Relaxed structures: Cu2CdSnS4

In Cu2CdSnS4, a fraction x of the Cu atoms was replaced by Ag. Every composition used one cell of 8 atoms with 2 of these sites, and the atoms and the lattice relaxed.

Cu2CdSnS4 (I-42m), relaxed in MS-PBEl (VASP):
{"group": "I-42m", "cell": {"a": 5.62, "c": 10.946}, "sites": [["Cd", "2a", 0, 0, 0], ["Cu", "4d", 0, 0.5, 0.25], ["S", "8i", 0.2415, 0.2415, 0.64], ["Sn", "2b", 0, 0, 0.5]]}

Cu2CdSnS4 (I-42m), relaxed in HSE12 (our DFT code):
{"group": "I-42m", "cell": {"a": 5.613, "c": 10.905}, "sites": [["Cd", "2a", 0, 0, 0], ["Cu", "4d", 0, 0.5, 0.25], ["S", "8i", 0.2396, 0.2396, 0.6356], ["Sn", "2b", 0, 0, 0.5]]}

Cu2CdSnS4 (I-42m), relaxed in vdW-DF-cx (SIESTA):
{"group": "I-42m", "cell": {"a": 5.583, "c": 10.889}, "sites": [["Cd", "2a", 0, 0, 0], ["Cu", "4d", 0, 0.5, 0.25], ["S", "8i", 0.2456, 0.2456, 0.6422], ["Sn", "2b", 0, 0, 0.5]]}

CuAgCdSnS4 (I-4), relaxed in MS-PBEl (VASP):
{"group": "I-4", "cell": {"a": 5.751, "c": 11.249}, "sites": [["Ag", "2d", 0, 0.5, 0.75], ["Cd", "2a", 0, 0, 0], ["Cu", "2c", 0, 0.5, 0.25], ["S", "8g", 0.222, 0.7416, 0.3687], ["Sn", "2b", 0, 0, 0.5]]}

CuAgCdSnS4 (I-4), relaxed in HSE12 (our DFT code):
{"group": "I-4", "cell": {"a": 5.713, "c": 11.271}, "sites": [["Ag", "2d", 0, 0.5, 0.75], ["Cd", "2a", 0, 0, 0], ["Cu", "2c", 0, 0.5, 0.25], ["S", "8g", 0.2222, 0.7448, 0.3724], ["Sn", "2b", 0, 0, 0.5]]}

CuAgCdSnS4 (I-4), relaxed in vdW-DF-cx (SIESTA):
{"group": "I-4", "cell": {"a": 5.716, "c": 11.104}, "sites": [["Ag", "2d", 0, 0.5, 0.75], ["Cd", "2a", 0, 0, 0], ["Cu", "2c", 0, 0.5, 0.25], ["S", "8g", 0.2273, 0.7385, 0.366], ["Sn", "2b", 0, 0, 0.5]]}

Ag2CdSnS4 (I-42m), relaxed in vdW-DF-cx (SIESTA):
{"group": "I-42m", "cell": {"a": 5.716, "c": 11.89}, "sites": [["Ag", "4d", 0, 0.5, 0.25], ["Cd", "2a", 0, 0, 0], ["S", "8i", 0.2436, 0.2436, 0.6244], ["Sn", "2b", 0, 0, 0.5]]}
